Orthorhombic Hf3TiS8 from first principles

Hf3TiS8 was modelled from Hf3TiO8 (Cmmm; itself made from HfO2 by substitution) by replacing O by S.

PBEsol: plane-wave DFT (VASP), gave the structure

Computing times, on virtual CPUs of a shared server
Method | k-points | One run
PBEsol (VASP) | 5×5×7 | 2.7 min on 6 CPUs
One run is the wall time to compute the 12-atom cell from scratch, at fixed geometry with those k-points, plus any analysis of its bands, orbitals and charges, which differs between methods.

A machine-learned potential finds that this structure, once disturbed, distorts and gains at least 276 meV per atom. The formation energy's elemental references include the S8 molecule.

Property | PBEsol
Formation energy (eV/atom) | −1.203
Volume per atom (Å³) | 18.61

It has no band gap in PBEsol, and the states at the Fermi level are mainly Ti d and S p. The machine-learned potential SevenNet-0 has no result, as it relaxes the crystal to another structure.

The crystal is orthorhombic, Cmmm (No. 65), with a = 7.875 Å, b = 12.313 Å, c = 4.606 Å. Its sites are S 8p (0.258, 0.1339, 0), 4j (0, 0.3878, 1/2), 4j (0, 0.1149, 1/2); Ti 2b (0, 1/2, 0); Hf 2a (0, 0, 0), 4f (1/4, 1/4, 1/2).